Relaxed structures: Na3Hg2In3Te8

Hydrostatic pressure was applied to Na3Hg2In3Te8. The atoms and the lattice relaxed at each pressure.

Na3Hg2In3Te8 (P-4), relaxed in HSE06 (our DFT code):
{"group": "P-4", "cell": {"a": 6.914, "c": 12.593}, "sites": [["Hg", "1b", 0, 0, 0.5], ["Hg", "1d", 0.5, 0.5, 0.5], ["In", "1c", 0.5, 0.5, 0], ["In", "2g", 0, 0.5, 0.7471], ["Na", "1a", 0, 0, 0], ["Na", "2g", 0, 0.5, 0.2515], ["Te", "4h", 0.2334, 0.2626, 0.6202], ["Te", "4h", 0.2473, 0.7209, 0.8749]]}

Na3Hg2In3Te8 (P-4), relaxed in r2SCAN+SOC (our DFT code):
{"group": "P-4", "cell": {"a": 6.921, "c": 12.543}, "sites": [["Hg", "1b", 0, 0, 0.5], ["Hg", "1d", 0.5, 0.5, 0.5], ["In", "1c", 0.5, 0.5, 0], ["In", "2g", 0, 0.5, 0.7467], ["Na", "1a", 0, 0, 0], ["Na", "2g", 0, 0.5, 0.252], ["Te", "4h", 0.2343, 0.2616, 0.6198], ["Te", "4h", 0.2475, 0.7227, 0.8746]]}

Na3Hg2In3Te8 (P-4), relaxed in SCAN+rVV10 (VASP):
{"group": "P-4", "cell": {"a": 6.86, "c": 12.409}, "sites": [["Hg", "1b", 0, 0, 0.5], ["Hg", "1d", 0.5, 0.5, 0.5], ["In", "1c", 0.5, 0.5, 0], ["In", "2g", 0, 0.5, 0.7465], ["Na", "1a", 0, 0, 0], ["Na", "2g", 0, 0.5, 0.2535], ["Te", "4h", 0.2349, 0.261, 0.6189], ["Te", "4h", 0.2481, 0.725, 0.8741]]}

Na3Hg2In3Te8 (P-4), relaxed in rev-vdW-DF2 (CP2K):
{"group": "P-4", "cell": {"a": 7.018, "c": 12.56}, "sites": [["Hg", "1b", 0, 0, 0.5], ["Hg", "1d", 0.5, 0.5, 0.5], ["In", "1c", 0.5, 0.5, 0], ["In", "2g", 0, 0.5, 0.751], ["Na", "1a", 0, 0, 0], ["Na", "2g", 0, 0.5, 0.2594], ["Te", "4h", 0.2326, 0.2633, 0.6215], ["Te", "4h", 0.2511, 0.7286, 0.8742]]}

Na3Hg2In3Te8 (P-4), at 1.5 GPa, relaxed in HSE06 (our DFT code):
{"group": "P-4", "cell": {"a": 6.837, "c": 12.254}, "sites": [["Hg", "1b", 0, 0, 0.5], ["Hg", "1d", 0.5, 0.5, 0.5], ["In", "1c", 0.5, 0.5, 0], ["In", "2g", 0, 0.5, 0.7474], ["Na", "1a", 0, 0, 0], ["Na", "2g", 0, 0.5, 0.25], ["Te", "4h", 0.2364, 0.2601, 0.6215], ["Te", "4h", 0.2472, 0.7252, 0.8752]]}

Na3Hg2In3Te8 (P-4), at 1.5 GPa, relaxed in PBEsol (our DFT code):
{"group": "P-4", "cell": {"a": 6.851, "c": 11.926}, "sites": [["Hg", "1b", 0, 0, 0.5], ["Hg", "1d", 0.5, 0.5, 0.5], ["In", "1c", 0.5, 0.5, 0], ["In", "2g", 0, 0.5, 0.7469], ["Na", "1a", 0, 0, 0], ["Na", "2g", 0, 0.5, 0.2496], ["Te", "4h", 0.2376, 0.2592, 0.621], ["Te", "4h", 0.2469, 0.7265, 0.8752]]}

Na3Hg2In3Te8 (P-4), at 1.5 GPa, relaxed in r2SCAN (our DFT code):
{"group": "P-4", "cell": {"a": 6.884, "c": 12.078}, "sites": [["Hg", "1b", 0, 0, 0.5], ["Hg", "1d", 0.5, 0.5, 0.5], ["In", "1c", 0.5, 0.5, 0], ["In", "2g", 0, 0.5, 0.7474], ["Na", "1a", 0, 0, 0], ["Na", "2g", 0, 0.5, 0.2494], ["Te", "4h", 0.2371, 0.2594, 0.622], ["Te", "4h", 0.2471, 0.7261, 0.8753]]}

Na3Hg2In3Te8 (P-4), at 1.5 GPa, relaxed in r2SCAN+SOC (our DFT code):
{"group": "P-4", "cell": {"a": 6.859, "c": 12.145}, "sites": [["Hg", "1b", 0, 0, 0.5], ["Hg", "1d", 0.5, 0.5, 0.5], ["In", "1c", 0.5, 0.5, 0], ["In", "2g", 0, 0.5, 0.747], ["Na", "1a", 0, 0, 0], ["Na", "2g", 0, 0.5, 0.2503], ["Te", "4h", 0.2372, 0.2593, 0.6211], ["Te", "4h", 0.2473, 0.7266, 0.8749]]}

Na3Hg2In3Te8 (P-4), at 1.5 GPa, relaxed in rev-vdW-DF2 (CP2K):
{"group": "P-4", "cell": {"a": 7.028, "c": 11.8}, "sites": [["Hg", "1b", 0, 0, 0.5], ["Hg", "1d", 0.5, 0.5, 0.5], ["In", "1c", 0.5, 0.5, 0], ["In", "2g", 0, 0.5, 0.7512], ["Na", "1a", 0, 0, 0], ["Na", "2g", 0, 0.5, 0.2538], ["Te", "4h", 0.2362, 0.2603, 0.6235], ["Te", "4h", 0.2497, 0.7311, 0.8754]]}
